Computed properties of PbAl2O4 (P21/m)

This crystal was derived from CaAl2O4 (P21/m) by replacing Ca by Pb.

HSE06: hybrid DFT (VASP), gave the structure
r2SCAN: meta-GGA DFT (VASP), relaxed for itself
SevenNet-l3i5+D3(BJ): machine-learned potential, relaxed for itself
LAK: meta-GGA DFT (VASP), at the HSE06 geometry

Computing times, on virtual CPUs of a shared Intel Xeon server
Method | k-points | One run
HSE06 (VASP) | 3×4×2 | 13 min on 16 CPUs
r2SCAN (VASP) | 5×7×4 | 4.4 min on 2 CPUs
LAK (VASP) | 5×7×4 | 4.8 min on 2 CPUs
HSEsol (VASP) | 3×4×2 | 5.3 min on 16 CPUs
SevenNet-l3i5+D3(BJ) | n/a | 1.8 s on 1 CPU
One run is the wall time to compute the 14-atom cell from scratch, at fixed geometry with those k-points, plus any analysis of its bands, orbitals and charges, which differs between methods. Semilocal runs correct the energies, forces and stresses of HSE06 (VASP) for a coarse k-mesh, and a single run's time leaves them out.

Spin-orbit coupling is left out of the properties listed below, though the crystal holds Pb. The HSE06 k-mesh is coarse, which can put its gap about 0.05 eV off.

data_PbAl2O4
_symmetry_space_group_name_H-M 'P21/m'
_symmetry_Int_Tables_number 11
_cell_length_a 5.627
_cell_length_b 3.738
_cell_length_c 8.029
_cell_angle_alpha 90
_cell_angle_beta 100.67
_cell_angle_gamma 90
loop_
_atom_site_label
_atom_site_fract_x
_atom_site_fract_y
_atom_site_fract_z
O1 0.9546 0.25 0.2596
O2 0.1416 0.75 0.0668
O3 0.4289 0.25 0.2661
O4 0.6398 0.75 0.0649
Al1 0.6498 0.25 0.121
Al2 0.1546 0.25 0.0934
Pb1 0.2183 0.75 0.3867

Band gap (eV): HSE06 gives 3.92, r2SCAN gives 3.10, LAK gives 3.27
Formation energy (eV/atom): HSE06 gives −2.528, r2SCAN gives −2.710, SevenNet-l3i5+D3(BJ) gives −2.486
Volume per atom (Å³): HSE06 gives 11.85, r2SCAN gives 11.62, SevenNet-l3i5+D3(BJ) gives 11.71
Harmonic-mean electron mass (m_e): r2SCAN gives 0.899, LAK gives 0.880
Harmonic-mean hole mass (m_e): r2SCAN gives 0.75, LAK gives 0.89

In HSE06 the gap is indirect; the valence edge is mainly O p.

At 0 K, SevenNet-l3i5+D3(BJ) finds it unstable against strain.